Computed properties of GaAl4P2N3 (C2)

GaAl4P2N3 was built from GaAl4P5 (I-4; itself made from AlP by substitution) by replacing 60% of the P by N in an ordered pattern.

Method
Our DFT code relaxed the cell in r2SCAN, with our DFT code's soft PAW datasets, plane waves to 500 eV, Gaussian smearing of 0.02 eV. That geometry also served for the hybrid HSE06 (our DFT code). A copy was also relaxed with PBEsol (our DFT code).

Computing times, on virtual CPUs of a shared Intel Xeon server
Method | k-points | One run
r2SCAN (our DFT code) | 5×5×5 | 73 s on 1 CPU
PBEsol (our DFT code) | 5×5×5 | 55 s on 1 CPU
r2SCAN+D3(BJ) (our DFT code) | 5×5×5 | 44 s on 1 CPU
LMBJ (VASP) | 5×5×5 | not given
TPSSh (VASP) | 3×3×3 | not given
HSE06 (our DFT code) | 3×3×3 | 44 s on 1 CPU
One run is the wall time to compute the 10-atom cell from scratch, at fixed geometry with those k-points, plus any analysis of its bands, orbitals and charges, which differs between methods.

The formation energy's elemental references include orthorhombic P.

Structure
The crystal is monoclinic (C2). Its primitive cell in POSCAR format:
GaAl4P2N3
1.0
-0.9832 2.1917 -5.4369
-0.9781 2.194 5.4369
5.8193 -0.0289 0.0026
Al N P Ga
4 3 2 1
Direct
0.1547 0.7191 0.8073
0.6921 0.9459 0.6287
0.3172 0.0635 0.3713
0.9118 0.3474 0.1927
0.0347 0.3637 0.9048
0.2544 0.7544 0.5
0.4589 0.1299 0.0952
0.6572 0.5541 0.7053
0.8488 0.9519 0.2947
0.4202 0.4202 0

Properties
Band gap (eV): r2SCAN gives 1.84, HSE06 gives 2.25, PBEsol gives 1.33
Formation energy (eV/atom): r2SCAN gives −0.945, PBEsol gives −0.826
Volume per atom (Å³): r2SCAN gives 13.85, PBEsol gives 13.81
Mean static permittivity: r2SCAN gives 10.6, PBEsol gives 11.8
Bulk modulus (GPa): PBEsol gives 137

In r2SCAN the gap is indirect; the valence edge is mainly P p.

Stability
At 0 K, r2SCAN finds no imaginary vibration at the zone centre. Its r2SCAN energy of mixing from GaAl4P5 and GaAl4N5 in the I-4 structure is +187 meV/atom.